Orthorhombic Y8O3N3 from first principles

Y8O3N3 was derived from Y4N3 (I4/mmm) by replacing 50% of the N by O in an ordered pattern.

r2SCAN: meta-GGA DFT (VASP), gave the structure
PBEsol: plane-wave DFT (VASP), relaxed for itself
MACE-MPA-0: machine-learned potential, relaxed for itself

Computing times, on virtual CPUs of a shared Intel Xeon server
Method | k-points | One run
r2SCAN (VASP) | 6×6×5 | not given
r2SCAN (GPAW) | 6×6×5 | 13 min on 8 CPUs
PBEsol (VASP) | 6×6×5 | not given
TM (VASP) | 6×6×5 | not given
TPSS (VASP) | 6×6×5 | not given
MACE-MPA-0 | n/a | under 1 s on 1 CPU
One run is the wall time to compute the 14-atom cell from scratch, at fixed geometry with those k-points, plus any analysis of its bands, orbitals and charges, which differs between methods.

The density of states is a broadened average over interpolated bands, and can be 20% or more from the value at the Fermi level itself.

data_Y8O3N3
_symmetry_space_group_name_H-M 'C222'
_symmetry_Int_Tables_number 21
_cell_length_a 6.871
_cell_length_b 9.854
_cell_length_c 6.87
_cell_angle_alpha 90
_cell_angle_beta 90
_cell_angle_gamma 90
loop_
_atom_site_label
_atom_site_fract_x
_atom_site_fract_y
_atom_site_fract_z
O1 0.25 0.25 0.7475
O2 0 0.5 0.5
N1 0 0 0
N2 0 0 0.5
N3 0 0.5 0
Y1 0 0.2464 0.5
Y2 0 0.2507 0
Y3 0.2527 0.5087 0.2465

At 0 K, MACE-MPA-0 finds no imaginary vibration at the zone centre. Its r2SCAN energy of mixing from Y4N3 and Y4O3 in the I4/mmm structure is −16 meV/atom.

Property | r2SCAN | PBEsol | MACE-MPA-0
Formation energy (eV/atom) | −2.162 | −2.089 | −2.012
Volume per atom (Å³) | 16.61 | 16.12 | 16.73
Bulk modulus (GPa) | n/a | n/a | 114
Density of states within 0.4 eV of E_F (states/eV per atom) | 0.52 | 0.51 | n/a

It has no band gap in r2SCAN, and the states at the Fermi level are mainly Y d.